Relaxed structures: Hf3S2Se3Te

In Hf3S2Se3Te, one S atom in 8 (site 2 of 2) was replaced by P, As or Sb. All runs used one cell of 36 atoms, in which the atoms and the lattice relaxed.

P substituting for S (site 2 of 2) in Hf3S2Se3Te (P3m1), 1 in 8, relaxed in PBE+D3(BJ) (VASP):
{"group": "P3m1", "cell": {"a": 7.379, "c": 18.076}, "sites": [["Hf", "1c", "2/3", "1/3", 0.3401], ["Hf", "1c", "2/3", "1/3", 0.6756], ["Hf", "1c", "2/3", "1/3", 0.9989], ["Hf", "3d", 0.1641, 0.3283, 0.0007], ["Hf", "3d", 0.1664, 0.3328, 0.3401], ["Hf", "3d", 0.1667, 0.3334, 0.6755], ["P", "1a", 0, 0, 0.0813], ["S", "1a", 0, 0, 0.7515], ["S", "3d", 0.0002, 0.5001, 0.7517], ["S", "3d", 0.5011, 0.0023, 0.0765], ["Se", "1a", 0, 0, 0.426], ["Se", "1b", "1/3", "2/3", 0.5855], ["Se", "1b", "1/3", "2/3", 0.9114], ["Se", "3d", 0, 0.5, 0.426], ["Se", "3d", 0.3335, 0.1667, 0.5856], ["Se", "3d", 0.334, 0.167, 0.9097], ["Te", "1b", "1/3", "2/3", 0.2337], ["Te", "3d", 0.3322, 0.1661, 0.2331]]}

As substituting for S (site 2 of 2) in Hf3S2Se3Te (P3m1), 1 in 8, relaxed in PBE+D3(BJ) (VASP):
{"group": "P3m1", "cell": {"a": 7.384, "c": 18.129}, "sites": [["As", "1a", 0, 0, 0.0872], ["Hf", "1c", "2/3", "1/3", 0.3416], ["Hf", "1c", "2/3", "1/3", 0.6752], ["Hf", "1c", "2/3", "1/3", 0.9983], ["Hf", "3d", 0.1661, 0.3321, 0.999], ["Hf", "3d", 0.1664, 0.3327, 0.3406], ["Hf", "3d", 0.1667, 0.3333, 0.6752], ["S", "1a", 0, 0, 0.751], ["S", "3d", 0.0001, 0.5, 0.7511], ["S", "3d", 0.501, 0.002, 0.0754], ["Se", "1a", 0, 0, 0.4261], ["Se", "1b", "1/3", "2/3", 0.5856], ["Se", "1b", "1/3", "2/3", 0.9099], ["Se", "3d", 0.0008, 0.5004, 0.4265], ["Se", "3d", 0.3334, 0.1667, 0.5856], ["Se", "3d", 0.3335, 0.1667, 0.9093], ["Te", "1b", "1/3", "2/3", 0.2344], ["Te", "3d", 0.3332, 0.1666, 0.2343]]}

Sb substituting for S (site 2 of 2) in Hf3S2Se3Te (P3m1), 1 in 8, relaxed in PBE+D3(BJ) (VASP):
{"group": "P3m1", "cell": {"a": 7.387, "c": 18.308}, "sites": [["Hf", "1c", "2/3", "1/3", 0.346], ["Hf", "1c", "2/3", "1/3", 0.6744], ["Hf", "1c", "2/3", "1/3", 0.9968], ["Hf", "3d", 0.1662, 0.3325, 0.3427], ["Hf", "3d", 0.1666, 0.3332, 0.6745], ["Hf", "3d", 0.1696, 0.3391, 0.994], ["S", "1a", 0, 0, 0.7498], ["S", "3d", 0.5001, 0.0002, 0.7498], ["S", "3d", 0.5003, 0.0007, 0.072], ["Sb", "1a", 0, 0, 0.0975], ["Se", "1a", 0, 0, 0.4272], ["Se", "1b", "1/3", "2/3", 0.586], ["Se", "1b", "1/3", "2/3", 0.9054], ["Se", "3d", 0.0025, 0.5013, 0.4285], ["Se", "3d", 0.3333, 0.1666, 0.5859], ["Se", "3d", 0.3334, 0.1667, 0.9076], ["Te", "1b", "1/3", "2/3", 0.2372], ["Te", "3d", 0.3359, 0.168, 0.2382]]}
